Relaxed structures: Y2O3

One point defect at a time was put into Y2O3: Y vacancy (site 1 of 2); Li interstitial; H interstitial. The perfect cell has 40 atoms. Its lattice was held, and the atoms relaxed.

A neutral Y vacancy (site 1 of 2) in Y2O3 (Ia-3), 40-atom cell, spin-polarized, relaxed in PBEsol (VASP):
{"group": "C2", "cell": {"a": 14.908, "b": 10.542, "c": 10.542, "beta": 135.0}, "sites": [["O", "4c", 0.0968, 0.1314, 0.4872], ["O", "4c", 0.097, 0.3695, 0.2054], ["O", "4c", 0.098, 0.6319, 0.7061], ["O", "4c", 0.1075, 0.8785, 0.9892], ["O", "4c", 0.1294, 0.3589, 0.7795], ["O", "4c", 0.1296, 0.143, 0.9785], ["O", "4c", 0.1301, 0.8613, 0.4795], ["O", "4c", 0.1392, 0.4012, 0.5193], ["O", "4c", 0.1395, 0.0994, 0.2592], ["O", "4c", 0.14, 0.9025, 0.7582], ["O", "4c", 0.1415, 0.6266, 0.3131], ["O", "4c", 0.1607, 0.5849, 0.0271], ["Y", "2a", 0, 0.2176, 0], ["Y", "2b", 0, 0.2834, 0.5], ["Y", "2b", 0, 0.7834, 0.5], ["Y", "4c", 0.0011, 0.0011, 0.2508], ["Y", "4c", 0.0012, 0.501, 0.7539], ["Y", "4c", 0.217, 0.2517, 0.4663], ["Y", "4c", 0.2172, 0.7513, 0.9689], ["Y", "4c", 0.2469, 0.5035, 0.2837], ["Y", "4c", 0.2483, 0.5016, 0.7786]]}

A neutral Li interstitial in Y2O3 (Ia-3), 40-atom cell, spin-polarized, relaxed in PBEsol (VASP):
41
Lattice="-5.2709 5.2709 5.2709 5.2709 -5.2709 5.2709 5.2709 5.2709 -5.2709" pbc="T T T"
Y 2.944 5.271 -2.571
O 1.394 4.256 -1.353
O 6.316 1.475 -1.311
O 4.215 3.756 -1.311
O 1.529 1.402 -0.976
O 3.832 6.615 -0.955
Y 7.924 2.292 0.036
Y 5.32 5.203 -0.039
Y 0.021 5.322 0.038
Y 5.291 -0.051 0.09
Y 2.654 2.978 0.092
Y 0.049 0.068 0.167
O 3.815 1.361 1.125
O 1.471 6.655 1.125
O -1.056 1.515 1.44
O 1.046 3.796 1.44
O 6.664 1.015 1.481
O -1.373 6.347 1.536
O 1.38 -1.041 1.55
O 3.961 4.261 1.6
Y 5.338 2.531 2.377
Y -0.006 7.913 2.353
Y 2.985 0 2.7
Y 2.231 5.271 2.7
Li 5.025 5.271 2.7
Y 5.338 -2.531 3.022
Y -0.006 2.629 3.047
O 1.38 1.041 3.849
O 3.961 6.28 3.799
O 6.177 3.971 3.883
O -1.373 4.195 3.864
O 4.186 1.509 3.989
O 3.815 -1.361 4.275
O 1.471 3.887 4.275
Y -2.674 2.948 5.291
Y 2.597 2.323 5.379
O 1.529 -1.402 6.376
O 3.832 3.926 6.355
O -1.085 3.762 6.681
O 0.906 1.3 6.787
Y 2.393 0 7.971

A neutral H interstitial in Y2O3 (Ia-3), 40-atom cell, spin-polarized, relaxed in PBEsol (VASP):
41
Lattice="-5.2709 5.2709 5.2709 5.2709 -5.2709 5.2709 5.2709 5.2709 -5.2709" pbc="T T T"
Y 2.943 5.325 -2.611
O 6.323 1.573 -1.377
O 4.205 3.864 -1.346
O 3.782 6.701 -1.084
O 1.475 1.357 -1.037
Y 5.282 0.067 -0.034
Y 7.896 2.357 0.015
Y 2.596 3.036 -0.024
Y 0.006 0.135 0.128
O 3.759 1.424 1.017
O 1.365 6.716 0.991
O 4.325 -1.304 1.419
O -1.047 1.571 1.408
O 1.03 3.855 1.369
O 1.413 -0.989 1.535
O 6.634 1.09 1.451
O 3.867 4.234 1.466
O -1.384 6.358 1.514
Y 5.219 2.651 2.161
Y -0.005 7.984 2.32
Y 2.341 5.409 2.582
Y 2.981 0.078 2.665
Y 5.191 -2.654 2.95
Y 0.008 2.72 2.998
O 6.602 -1.008 3.782
O 1.375 1.133 3.817
O -1.421 4.26 3.84
O 4.29 1.615 3.932
O 3.898 6.306 3.926
O 6.159 3.62 4.072
O 3.748 -1.309 4.241
O 1.49 3.992 4.223
H 5.561 2.906 4.453
Y 5.253 0.021 5.28
Y -0.067 0.136 5.342
Y 2.627 2.393 5.281
Y -2.478 2.945 5.464
O 3.813 3.975 6.333
O 1.461 -1.302 6.397
O 1.109 1.56 6.662
Y 2.335 0.075 7.898
